Crystal record: Mn2CoAl (P4mm)

The starting structure is a calculated one from the Alexandria database (agm003168560).

Our DFT code relaxed the cell in r2SCAN, with our DFT code's soft PAW datasets, plane waves to 500 eV, Gaussian smearing of 0.1 eV. That geometry also served for PBEsol+SOC (VASP). A copy was also relaxed with the hybrid HSE06 (our DFT code).

Computing times, on virtual CPUs of a shared AMD EPYC server
Method | k-points | One run
r2SCAN (our DFT code) | 13×13×6 | 82 s on 1 CPU
PBEsol+SOC (VASP) | 13×13×6 | not given
SCAN (GPAW) | 13×13×6 | not given
mTASK (VASP) | 13×13×6 | not given
HSE06 (our DFT code) | 11×11×5 | 56 s on 6 CPUs
PBEsol+DMFT (w2dynamics) | 18×18×10 | not given
One run is the wall time to compute the 4-atom cell from scratch, at fixed geometry with those k-points, plus any analysis of its bands, orbitals and charges, which differs between methods. DMFT's k-points and times are for primitive cells, which can have fewer atoms, and one run covers its bands and all the iterations of its loop.

r2SCAN tends to overstate a metal's moments. The formation energy's elemental references include antiferromagnetic fcc Mn. HSE06 tends to make a metal's bands too wide and its moments too large, so a GGA is often nearer to measurement. The density of states is a broadened average over interpolated bands, and can be 20% or more from the value at the Fermi level itself. Bulk Mn2CoAl was computed with parallel spins. At its relaxed geometry under PBEsol, the lower of two antiparallel starts ends within 15 meV per magnetic atom, so the true order is left open. That test may not hold for r2SCAN, which finds much larger moments.

Property | r2SCAN | HSE06 | PBEsol+SOC
Formation energy (eV/atom) | −0.193 | n/a | n/a
Spin moment per atom (μB) | 1.94 | 2.49 | 1.68
Volume per atom (Å³) | 12.90 | n/a | n/a
Density of states at E_F (states/eV per atom) | 0.54 | 0.28 | 0.92
Highest phonon at Γ (cm⁻¹) | 331 | n/a | n/a

It has no band gap in r2SCAN. It has none in HSE06 either. The machine-learned potential MACE-MPA-0 disagrees on the volume per atom, giving 11.47 Å³. Local-orbital LDA in the program CP2K has no result, as it didn't converge within the allowed steps. RPA@PBEsol in the program VASP has no result, as its orbitals don't keep the cell's spin state. Dynamical mean-field theory (PBEsol+DMFT in w2dynamics; U = 7.3 eV and J = 0.88 eV on Co d; U = 6 eV and J = 0.76 eV on Mn d) describes the paramagnet at 600 K. Such results depend on U and J. The paramagnet is a bad metal, in which d electrons of Mn scatter too strongly to form quasiparticles, so it has no mass enhancement. It has unscreened d moments of up to 3.4 μB.

A sample of this composition has been made, with a cell that fits F-43m (Liu et al., 2008).

At 0 K, r2SCAN finds no imaginary vibration at the zone centre.

Tetragonal, P4mm (No. 99), with a = 2.956 Å, c = 5.908 Å
Al 1b (1/2, 1/2, 0.708)
Mn 1a (0, 0, 0.982), 1b (1/2, 1/2, 0.253)
Co 1a (0, 0, 0.484)